Relaxed structures: Zr6FeAs2

In Zr6FeAs2, one As atom in 6 was replaced by Si, Ga or Ge. All runs used one cell of 27 atoms, in which the atoms and the lattice relaxed.

Zr6FeAs2 (P31m), relaxed in r2SCAN:
{"group": "P31m", "cell": {"a": 7.522, "c": 3.555}, "sites": [["As", "2b", "1/3", "2/3", 0.5], ["Fe", "1a", 0, 0, 0.9999], ["Zr", "3c", 0, 0.246, 0.5], ["Zr", "3c", 0, 0.5868, 0.0001]]}

Zr6FeAs2 (P31m), relaxed in PBEsol:
{"group": "P31m", "cell": {"a": 7.449, "c": 3.507}, "sites": [["As", "2b", "1/3", "2/3", 0.4999], ["Fe", "1a", 0, 0, 0.9998], ["Zr", "3c", 0, 0.2474, 0.5], ["Zr", "3c", 0, 0.5859, 0.0001]]}

Zr6FeAs2 (started in P31m), relaxed in r2SCAN+rVV10:
{"group": "P-62m", "cell": {"a": 7.5, "c": 3.543}, "sites": [["As", "2c", "1/3", "2/3", 0], ["Fe", "1b", 0, 0, 0.5], ["Zr", "3f", 0, 0.7538, 0], ["Zr", "3g", 0, 0.4131, 0.5]]}

Zr6FeAs2 (P31m), relaxed in HSEsol:
{"group": "P31m", "cell": {"a": 7.477, "c": 3.48}, "sites": [["As", "2b", "1/3", "2/3", 0.5], ["Fe", "1a", 0, 0, 0.0002], ["Zr", "3c", 0, 0.246, 0.4999], ["Zr", "3c", 0, 0.5871, 0.0001]]}

Zr6FeAs2 (P31m), relaxed in HSE06:
{"group": "P31m", "cell": {"a": 7.537, "c": 3.51}, "sites": [["As", "2b", "1/3", "2/3", 0.4999], ["Fe", "1a", 0, 0, 0.0002], ["Zr", "3c", 0, 0.2459, 0.4999], ["Zr", "3c", 0, 0.5876, 0.0001]]}

Si substituting for As in Zr6FeAs2 (P31m), 1 in 6, relaxed in r2SCAN:
{"group": "R3", "cell": {"a": 13.01, "c": 10.682}, "sites": [["As", "3a", 0, 0, 0.499], ["As", "3a", 0, 0, 0.8343], ["As", "9b", 0, 0.3337, 0.1667], ["Fe", "9b", 0.0002, 0.6665, 0.3333], ["Si", "3a", 0, 0, 0.1668], ["Zr", "9b", 0.0814, 0.8314, 0.1663], ["Zr", "9b", 0.0819, 0.5848, 0.1666], ["Zr", "9b", 0.0821, 0.8309, 0.8338], ["Zr", "9b", 0.1947, 0.0576, 0.6667], ["Zr", "9b", 0.1951, 0.0579, 0.3317], ["Zr", "9b", 0.1951, 0.0582, 0.0016]]}

Si substituting for As in Zr6FeAs2 (P31m), 1 in 6, relaxed in PBEsol:
{"group": "R3", "cell": {"a": 12.889, "c": 10.531}, "sites": [["As", "3a", 0, 0, 0.4988], ["As", "3a", 0, 0, 0.8345], ["As", "9b", 0.0004, 0.3334, 0.5], ["Fe", "9b", 0.0004, 0.6669, 0.6666], ["Si", "3a", 0, 0, 0.1668], ["Zr", "9b", 0.0821, 0.8324, 0.1665], ["Zr", "9b", 0.0823, 0.8314, 0.4998], ["Zr", "9b", 0.0826, 0.8319, 0.8336], ["Zr", "9b", 0.1944, 0.0569, 0.6666], ["Zr", "9b", 0.195, 0.0576, 0.0012], ["Zr", "9b", 0.195, 0.0573, 0.3321]]}

Si substituting for As in Zr6FeAs2 (P31m), 1 in 6, relaxed in r2SCAN+rVV10:
{"group": "R3", "cell": {"a": 12.973, "c": 10.645}, "sites": [["As", "3a", 0, 0, 0.499], ["As", "3a", 0, 0, 0.8343], ["As", "9b", 0, 0.3337, 0.1667], ["Fe", "9b", 0.0002, 0.6665, 0.3332], ["Si", "3a", 0, 0, 0.1668], ["Zr", "9b", 0.0815, 0.8316, 0.1662], ["Zr", "9b", 0.082, 0.5847, 0.1667], ["Zr", "9b", 0.0822, 0.8311, 0.8339], ["Zr", "9b", 0.1947, 0.0576, "2/3"], ["Zr", "9b", 0.1951, 0.0579, 0.3318], ["Zr", "9b", 0.1952, 0.0582, 0.0016]]}

Si substituting for As in Zr6FeAs2 (P31m), 1 in 6, relaxed in HSE06:
{"group": "R3", "cell": {"a": 13.039, "c": 10.548}, "sites": [["As", "3a", 0, 0, 0.168], ["As", "3a", 0, 0, 0.832], ["As", "9b", 0.0001, 0.3339, 0.5], ["Fe", "9b", 0.0005, 0.6696, 0.9999], ["Si", "3a", 0, 0, 0.5001], ["Zr", "9b", 0.0812, 0.8308, 0.4989], ["Zr", "9b", 0.0819, 0.8308, 0.1687], ["Zr", "9b", 0.0819, 0.8306, 0.8325], ["Zr", "9b", 0.1946, 0.0579, 0.9998], ["Zr", "9b", 0.1953, 0.0583, 0.6647], ["Zr", "9b", 0.196, 0.059, 0.3355]]}

Ga substituting for As in Zr6FeAs2 (P31m), 1 in 6, relaxed in r2SCAN:
{"group": "R3", "cell": {"a": 13.026, "c": 10.703}, "sites": [["As", "3a", 0, 0, 0.4969], ["As", "3a", 0, 0, 0.8358], ["As", "9b", 0.0008, 0.334, 0.5], ["Fe", "9b", 0.0019, 0.6712, 0], ["Ga", "3a", 0, 0, 0.1675], ["Zr", "9b", 0.0814, 0.8301, 0.4992], ["Zr", "9b", 0.0817, 0.8311, 0.832], ["Zr", "9b", 0.0817, 0.8309, 0.1688], ["Zr", "9b", 0.1935, 0.057, 0.666], ["Zr", "9b", 0.1935, 0.4673, 0.0013], ["Zr", "9b", 0.1948, 0.4689, 0.666]]}

Ga substituting for As in Zr6FeAs2 (P31m), 1 in 6, relaxed in PBEsol:
{"group": "R3", "cell": {"a": 12.909, "c": 10.542}, "sites": [["As", "3a", 0, 0, 0.1698], ["As", "3a", 0, 0, 0.8299], ["As", "9b", 0.0008, 0.3338, 0.8334], ["Fe", "9b", 0.0007, 0.6689, 0.3332], ["Ga", "3a", 0, 0, 0.5005], ["Zr", "9b", 0.0818, 0.8313, 0.8322], ["Zr", "9b", 0.0822, 0.832, 0.1666], ["Zr", "9b", 0.0826, 0.832, 0.5012], ["Zr", "9b", 0.1929, 0.4674, 0.3344], ["Zr", "9b", 0.193, 0.0562, 0.9997], ["Zr", "9b", 0.1937, 0.468, 0.9993]]}

Ga substituting for As in Zr6FeAs2 (P31m), 1 in 6, relaxed in r2SCAN+rVV10:
{"group": "R3", "cell": {"a": 12.988, "c": 10.667}, "sites": [["As", "3a", 0, 0, 0.4969], ["As", "3a", 0, 0, 0.8357], ["As", "9b", 0.0008, 0.334, 0.5], ["Fe", "9b", 0.0025, 0.672, 0], ["Ga", "3a", 0, 0, 0.1677], ["Zr", "9b", 0.0815, 0.8302, 0.4993], ["Zr", "9b", 0.0818, 0.8313, 0.8314], ["Zr", "9b", 0.0818, 0.8312, 0.1692], ["Zr", "9b", 0.1935, 0.4672, 0.0015], ["Zr", "9b", 0.1936, 0.057, 0.6659], ["Zr", "9b", 0.1949, 0.4691, 0.6659]]}

Ga substituting for As in Zr6FeAs2 (P31m), 1 in 6, relaxed in HSE06 (doubtful: the cells may differ in a second way, such as a distortion that only some of them made, so their differences needn't come from the stated change):
{"group": "R3", "cell": {"a": 12.891, "c": 10.929}, "sites": [["As", "3a", 0, 0, 0.4985], ["As", "3a", 0, 0, 0.8313], ["As", "9b", 0.0011, 0.336, 0.5003], ["Fe", "9b", 0.0283, 0.6907, 0.002], ["Ga", "3a", 0, 0, 0.1669], ["Zr", "9b", 0.0796, 0.5863, 0.1683], ["Zr", "9b", 0.0798, 0.8279, 0.8206], ["Zr", "9b", 0.0806, 0.8302, 0.1772], ["Zr", "9b", 0.1926, 0.0546, 0.994], ["Zr", "9b", 0.1932, 0.4625, 0.0064], ["Zr", "9b", 0.1952, 0.4713, 0.3321]]}

Ge substituting for As in Zr6FeAs2 (P31m), 1 in 6, relaxed in r2SCAN:
{"group": "R3", "cell": {"a": 13.024, "c": 10.693}, "sites": [["As", "3a", 0, 0, 0.499], ["As", "3a", 0, 0, 0.8342], ["As", "9b", 0, 0.333, 0.8333], ["Fe", "9b", 0.0003, 0.6682, 0.9999], ["Ge", "3a", 0, 0, 0.1669], ["Zr", "9b", 0.0818, 0.8307, 0.1674], ["Zr", "9b", 0.0818, 0.8304, 0.4994], ["Zr", "9b", 0.0819, 0.8308, 0.8332], ["Zr", "9b", 0.1947, 0.0575, 0.6663], ["Zr", "9b", 0.195, 0.47, 0.0003], ["Zr", "9b", 0.1955, 0.4703, 0.6667]]}

Ge substituting for As in Zr6FeAs2 (P31m), 1 in 6, relaxed in PBEsol:
{"group": "R3", "cell": {"a": 12.902, "c": 10.539}, "sites": [["As", "3a", 0, 0, 0.1678], ["As", "3a", 0, 0, 0.8322], ["As", "9b", 0.0003, 0.3336, 0.8334], ["Fe", "9b", 0.0002, 0.6677, 0.3333], ["Ge", "3a", 0, 0, 0.5002], ["Zr", "9b", 0.0822, 0.8314, 0.8328], ["Zr", "9b", 0.0824, 0.8318, 0.1667], ["Zr", "9b", 0.0824, 0.8318, 0.5005], ["Zr", "9b", 0.1944, 0.0569, 0.9998], ["Zr", "9b", 0.1946, 0.4701, 0.3337], ["Zr", "9b", 0.1949, 0.4703, 0.9998]]}

Ge substituting for As in Zr6FeAs2 (P31m), 1 in 6, relaxed in r2SCAN+rVV10:
{"group": "R3", "cell": {"a": 12.987, "c": 10.654}, "sites": [["As", "3a", 0, 0, 0.499], ["As", "3a", 0, 0, 0.8342], ["As", "9b", 0, 0.333, 0.8334], ["Fe", "9b", 0.0006, 0.6685, 0.9999], ["Ge", "3a", 0, 0, 0.1669], ["Zr", "9b", 0.0819, 0.8309, 0.1676], ["Zr", "9b", 0.0819, 0.8306, 0.4995], ["Zr", "9b", 0.082, 0.831, 0.833], ["Zr", "9b", 0.1947, 0.0575, 0.6663], ["Zr", "9b", 0.195, 0.4699, 0.0004], ["Zr", "9b", 0.1956, 0.4704, 0.6666]]}

Ge substituting for As in Zr6FeAs2 (P31m), 1 in 6, relaxed in HSEsol (doubtful: the cells may differ in a second way, such as a distortion that only some of them made, so their differences needn't come from the stated change):
{"group": "R3", "cell": {"a": 12.922, "c": 10.526}, "sites": [["As", "3a", 0, 0, 0.4984], ["As", "3a", 0, 0, 0.8338], ["As", "9b", 0.0005, 0.3326, 0.8333], ["Fe", "9b", 0.0108, 0.6684, 0.6667], ["Ge", "3a", 0, 0, 0.1686], ["Zr", "9b", 0.0811, 0.585, 0.1634], ["Zr", "9b", 0.0813, 0.8308, 0.8298], ["Zr", "9b", 0.0815, 0.8297, 0.1732], ["Zr", "9b", 0.1941, 0.0571, 0.6637], ["Zr", "9b", 0.1943, 0.468, 0.0025], ["Zr", "9b", 0.1957, 0.0583, 0.0004]]}

Ge substituting for As in Zr6FeAs2 (P31m), 1 in 6, relaxed in HSE06 (doubtful: the cells may differ in a second way, such as a distortion that only some of them made, so their differences needn't come from the stated change):
{"group": "R3", "cell": {"a": 12.984, "c": 10.697}, "sites": [["As", "3a", 0, 0, 0.1668], ["As", "3a", 0, 0, 0.8312], ["As", "9b", 0.0002, 0.3321, 0.1669], ["Fe", "9b", 0.0162, 0.6709, 0.9995], ["Ge", "3a", 0, 0, 0.503], ["Zr", "9b", 0.0807, 0.5854, 0.1751], ["Zr", "9b", 0.0808, 0.8302, 0.1619], ["Zr", "9b", 0.0809, 0.5852, 0.4963], ["Zr", "9b", 0.1938, 0.4678, 0.3355], ["Zr", "9b", 0.1939, 0.0569, 0.9964], ["Zr", "9b", 0.1958, 0.0589, 0.3349]]}
